Relaxed structures: CuZnS2

The amount of P in strained CuZnS2 was varied, by putting it in place of one S atom (next to 1 Cu and 3 Zn) in cells of 36, 16 and 8 atoms. In each cell the atoms and the lattice normal to the strained plane relaxed.

P substituting for S (next to 1 Cu and 3 Zn) in CuZnS2 (P3m1), under +2% of biaxial strain in the (0001) plane, 5.56% P, relaxed in PBEsol:
{"group": "R3m", "cell": {"a": 11.224, "c": 18.198}, "sites": [["Cu", "3a", 0, 0, 0.2762], ["Cu", "3a", 0, 0, 0.6108], ["Cu", "3a", 0, 0, 0.9413], ["Cu", "18c", 0.0001, 0.3356, 0.9426], ["P", "3a", 0, 0, 0.0651], ["S", "3a", 0, 0, 0.4007], ["S", "3a", 0, 0, 0.7352], ["S", "9b", 0.1097, 0.5549, 0.5744], ["S", "9b", 0.1106, 0.2212, 0.5728], ["S", "9b", 0.1107, 0.2214, 0.2373], ["S", "18c", 0.002, 0.334, 0.4006], ["Zn", "9b", 0.1091, 0.5545, 0.7768], ["Zn", "9b", 0.1105, 0.221, 0.4461], ["Zn", "9b", 0.111, 0.2221, 0.7797]]}

P substituting for S (next to 1 Cu and 3 Zn) in CuZnS2 (P3m1), under +2% of biaxial strain in the (0001) plane, 12.5% P, relaxed in PBEsol:
16
Lattice="-1.8662 -3.2427 6.0675 1.8751 3.2375 6.0675 -3.7413 6.4802 -0.0053" pbc="T T T"
S -1.871 5.399 2.334
S 0 2.16 2.354
Cu -1.871 1.081 3.001
Cu -3.744 4.322 3.005
P -1.861 7.554 5.224
S -1.867 1.068 5.267
S -3.74 4.319 5.267
S 0.013 4.323 5.267
Zn -1.858 -1.087 6.1
Zn -3.724 2.169 6.086
Zn -0.006 2.164 6.081
Zn -1.87 5.381 6.086
S 0.003 2.158 8.373
S -1.866 5.398 8.402
Cu -1.867 1.077 9.068
Cu -3.734 4.316 9.055

P substituting for S (next to 1 Cu and 3 Zn) in CuZnS2 (P3m1), under +2% of biaxial strain in the (0001) plane, 25% P, relaxed in PBEsol:
8
Lattice="3.7413 0 0 -1.8707 -3.2401 0 0 0 -12.2106" pbc="T T T"
Zn 1.871 -1.08 -12.142
S 1.871 -1.08 -9.868
Cu 0 -2.16 -9.159
S 0 -2.16 -6.887
Zn 1.871 -1.08 -6.085
S 1.871 -1.08 -3.742
Cu 0 -2.16 -3.114
P 0 -2.16 -0.898
